Relaxed structures: YB2

A uniaxial stress strained YB2 along [11-20]. Positive strain is tensile. The atoms and the rest of the lattice relaxed, so that the only stress is the imposed one.

YB2 (P6/mmm), -1% uniaxial strain along [11-20], relaxed in LDA (VASP):
{"group": "Cmmm", "cell": {"a": 3.217, "b": 5.633, "c": 3.811}, "sites": [["B", "4j", 0, 0.3329, 0.5], ["Y", "2a", 0, 0, 0]]}

YB2 (P6/mmm), -1% uniaxial strain along [11-20], relaxed in r2SCAN (our DFT code):
{"group": "Cmmm", "cell": {"a": 3.267, "b": 5.722, "c": 3.87}, "sites": [["B", "4j", 0, 0.3326, 0.5], ["Y", "2a", 0, 0, 0]]}

YB2 (P6/mmm), +1% uniaxial strain along [11-20], relaxed in PBEsol (our DFT code):
{"group": "Cmmm", "cell": {"a": 3.306, "b": 5.665, "c": 3.815}, "sites": [["B", "4j", 0, 0.3339, 0.5], ["Y", "2a", 0, 0, 0]]}

YB2 (P6/mmm), +1% uniaxial strain along [11-20], relaxed in LDA (VASP):
{"group": "Cmmm", "cell": {"a": 3.282, "b": 5.624, "c": 3.794}, "sites": [["B", "4j", 0, 0.3338, 0.5], ["Y", "2a", 0, 0, 0]]}

YB2 (P6/mmm), +1% uniaxial strain along [11-20], relaxed in r2SCAN (our DFT code):
{"group": "Cmmm", "cell": {"a": 3.333, "b": 5.71, "c": 3.856}, "sites": [["B", "4j", 0, 0.3341, 0.5], ["Y", "2a", 0, 0, 0]]}

YB2 (P6/mmm), +2% uniaxial strain along [11-20], relaxed in PBEsol (our DFT code):
{"group": "Cmmm", "cell": {"a": 3.339, "b": 5.661, "c": 3.807}, "sites": [["B", "4j", 0, 0.3344, 0.5], ["Y", "2a", 0, 0, 0]]}

YB2 (P6/mmm), +2% uniaxial strain along [11-20], relaxed in LDA (VASP):
{"group": "Cmmm", "cell": {"a": 3.315, "b": 5.62, "c": 3.786}, "sites": [["B", "4j", 0, 0.3344, 0.5], ["Y", "2a", 0, 0, 0]]}

YB2 (P6/mmm), +2% uniaxial strain along [11-20], relaxed in r2SCAN (our DFT code):
{"group": "Cmmm", "cell": {"a": 3.366, "b": 5.704, "c": 3.85}, "sites": [["B", "4j", 0, 0.3348, 0.5], ["Y", "2a", 0, 0, 0]]}

YB2 (P6/mmm), +2% uniaxial strain along [11-20], other dimensions held, relaxed in PBEsol (our DFT code):
{"group": "Cmmm", "cell": {"a": 3.339, "b": 5.669, "c": 3.823}, "sites": [["B", "4j", 0, 0.3344, 0.5], ["Y", "2a", 0, 0, 0]]}

YB2 (P6/mmm), +2% uniaxial strain along [11-20], other dimensions held, relaxed in LDA (VASP):
{"group": "Cmmm", "cell": {"a": 3.315, "b": 5.629, "c": 3.802}, "sites": [["B", "4j", 0, 0.3343, 0.5], ["Y", "2a", 0, 0, 0]]}

YB2 (P6/mmm), +2% uniaxial strain along [11-20], other dimensions held, relaxed in r2SCAN (our DFT code):
{"group": "Cmmm", "cell": {"a": 3.366, "b": 5.716, "c": 3.863}, "sites": [["B", "4j", 0, 0.3347, 0.5], ["Y", "2a", 0, 0, 0]]}
